Relaxed structures: PtPd5As

Biaxial strain was applied to PtPd5As in the (001) plane. Positive strain is tensile. Indices refer to the conventional cell of the ordered crystal (P4/mmm). The atoms and the rest of the lattice relaxed, so that the only stress is the imposed one.

PtPd5As (P4/mmm), relaxed in PBEsol (VASP):
{"group": "P4/mmm", "cell": {"a": 3.929, "c": 6.943}, "sites": [["As", "1b", 0, 0, 0.5], ["Pd", "1a", 0, 0, 0], ["Pd", "4i", 0, 0.5, 0.2861], ["Pt", "1c", 0.5, 0.5, 0]]}

PtPd5As (P4/mmm), relaxed in TM (VASP):
{"group": "P4/mmm", "cell": {"a": 3.939, "c": 6.942}, "sites": [["As", "1b", 0, 0, 0.5], ["Pd", "1a", 0, 0, 0], ["Pd", "4i", 0, 0.5, 0.2873], ["Pt", "1c", 0.5, 0.5, 0]]}

PtPd5As (P4/mmm), relaxed in LDA (SIESTA):
{"group": "P4/mmm", "cell": {"a": 3.886, "c": 6.95}, "sites": [["As", "1b", 0, 0, 0.5], ["Pd", "1a", 0, 0, 0], ["Pd", "4i", 0, 0.5, 0.2824], ["Pt", "1c", 0.5, 0.5, 0]]}

PtPd5As (P4/mmm), -1.5% biaxial strain in the (001) plane, relaxed in r2SCAN (VASP):
{"group": "P4/mmm", "cell": {"a": 3.9, "c": 7.145}, "sites": [["As", "1b", 0, 0, 0.5], ["Pd", "1a", 0, 0, 0], ["Pd", "4i", 0, 0.5, 0.2869], ["Pt", "1c", 0.5, 0.5, 0]]}

PtPd5As (P4/mmm), -1.5% biaxial strain in the (001) plane, relaxed in PBEsol (VASP):
{"group": "P4/mmm", "cell": {"a": 3.87, "c": 7.079}, "sites": [["As", "1b", 0, 0, 0.5], ["Pd", "1a", 0, 0, 0], ["Pd", "4i", 0, 0.5, 0.2855], ["Pt", "1c", 0.5, 0.5, 0]]}

PtPd5As (P4/mmm), -1.5% biaxial strain in the (001) plane, relaxed in TM (VASP):
{"group": "P4/mmm", "cell": {"a": 3.88, "c": 7.073}, "sites": [["As", "1b", 0, 0, 0.5], ["Pd", "1a", 0, 0, 0], ["Pd", "4i", 0, 0.5, 0.2869], ["Pt", "1c", 0.5, 0.5, 0]]}

PtPd5As (P4/mmm), -0.75% biaxial strain in the (001) plane, relaxed in r2SCAN (VASP):
{"group": "P4/mmm", "cell": {"a": 3.93, "c": 7.076}, "sites": [["As", "1b", 0, 0, 0.5], ["Pd", "1a", 0, 0, 0], ["Pd", "4i", 0, 0.5, 0.2872], ["Pt", "1c", 0.5, 0.5, 0]]}

PtPd5As (P4/mmm), -0.75% biaxial strain in the (001) plane, relaxed in PBEsol (VASP):
{"group": "P4/mmm", "cell": {"a": 3.899, "c": 7.009}, "sites": [["As", "1b", 0, 0, 0.5], ["Pd", "1a", 0, 0, 0], ["Pd", "4i", 0, 0.5, 0.2859], ["Pt", "1c", 0.5, 0.5, 0]]}

PtPd5As (P4/mmm), -0.75% biaxial strain in the (001) plane, relaxed in TM (VASP):
{"group": "P4/mmm", "cell": {"a": 3.91, "c": 7.006}, "sites": [["As", "1b", 0, 0, 0.5], ["Pd", "1a", 0, 0, 0], ["Pd", "4i", 0, 0.5, 0.2872], ["Pt", "1c", 0.5, 0.5, 0]]}

PtPd5As (P4/mmm), +0.75% biaxial strain in the (001) plane, relaxed in r2SCAN (VASP):
{"group": "P4/mmm", "cell": {"a": 3.989, "c": 6.947}, "sites": [["As", "1b", 0, 0, 0.5], ["Pd", "1a", 0, 0, 0], ["Pd", "4i", 0, 0.5, 0.2873], ["Pt", "1c", 0.5, 0.5, 0]]}

PtPd5As (P4/mmm), +0.75% biaxial strain in the (001) plane, relaxed in PBEsol (VASP):
{"group": "P4/mmm", "cell": {"a": 3.958, "c": 6.88}, "sites": [["As", "1b", 0, 0, 0.5], ["Pd", "1a", 0, 0, 0], ["Pd", "4i", 0, 0.5, 0.2862], ["Pt", "1c", 0.5, 0.5, 0]]}

PtPd5As (P4/mmm), +0.75% biaxial strain in the (001) plane, relaxed in TM (VASP):
{"group": "P4/mmm", "cell": {"a": 3.969, "c": 6.88}, "sites": [["As", "1b", 0, 0, 0.5], ["Pd", "1a", 0, 0, 0], ["Pd", "4i", 0, 0.5, 0.2873], ["Pt", "1c", 0.5, 0.5, 0]]}

PtPd5As (P4/mmm), +1.5% biaxial strain in the (001) plane, relaxed in r2SCAN (VASP):
{"group": "P4/mmm", "cell": {"a": 4.019, "c": 6.884}, "sites": [["As", "1b", 0, 0, 0.5], ["Pd", "1a", 0, 0, 0], ["Pd", "4i", 0, 0.5, 0.2871], ["Pt", "1c", 0.5, 0.5, 0]]}

PtPd5As (P4/mmm), +1.5% biaxial strain in the (001) plane, relaxed in PBEsol (VASP):
{"group": "P4/mmm", "cell": {"a": 3.988, "c": 6.816}, "sites": [["As", "1b", 0, 0, 0.5], ["Pd", "1a", 0, 0, 0], ["Pd", "4i", 0, 0.5, 0.2861], ["Pt", "1c", 0.5, 0.5, 0]]}

PtPd5As (P4/mmm), +1.5% biaxial strain in the (001) plane, relaxed in TM (VASP):
{"group": "P4/mmm", "cell": {"a": 3.998, "c": 6.818}, "sites": [["As", "1b", 0, 0, 0.5], ["Pd", "1a", 0, 0, 0], ["Pd", "4i", 0, 0.5, 0.2872], ["Pt", "1c", 0.5, 0.5, 0]]}

PtPd5As (P4/mmm), +1.5% biaxial strain in the (001) plane, relaxed in LDA (SIESTA):
{"group": "P4/mmm", "cell": {"a": 3.945, "c": 6.811}, "sites": [["As", "1b", 0, 0, 0.5], ["Pd", "1a", 0, 0, 0], ["Pd", "4i", 0, 0.5, 0.2827], ["Pt", "1c", 0.5, 0.5, 0]]}

PtPd5As (P4/mmm), +1.5% biaxial strain in the (001) plane, other dimensions held, relaxed in r2SCAN (VASP):
{"group": "P4/mmm", "cell": {"a": 4.019, "c": 7.011}, "sites": [["As", "1b", 0, 0, 0.5], ["Pd", "1a", 0, 0, 0], ["Pd", "4i", 0, 0.5, 0.2871], ["Pt", "1c", 0.5, 0.5, 0]]}

PtPd5As (P4/mmm), +1.5% biaxial strain in the (001) plane, other dimensions held, relaxed in PBEsol (VASP):
{"group": "P4/mmm", "cell": {"a": 3.988, "c": 6.943}, "sites": [["As", "1b", 0, 0, 0.5], ["Pd", "1a", 0, 0, 0], ["Pd", "4i", 0, 0.5, 0.2859], ["Pt", "1c", 0.5, 0.5, 0]]}

PtPd5As (P4/mmm), +1.5% biaxial strain in the (001) plane, other dimensions held, relaxed in TM (VASP):
{"group": "P4/mmm", "cell": {"a": 3.998, "c": 6.942}, "sites": [["As", "1b", 0, 0, 0.5], ["Pd", "1a", 0, 0, 0], ["Pd", "4i", 0, 0.5, 0.2872], ["Pt", "1c", 0.5, 0.5, 0]]}
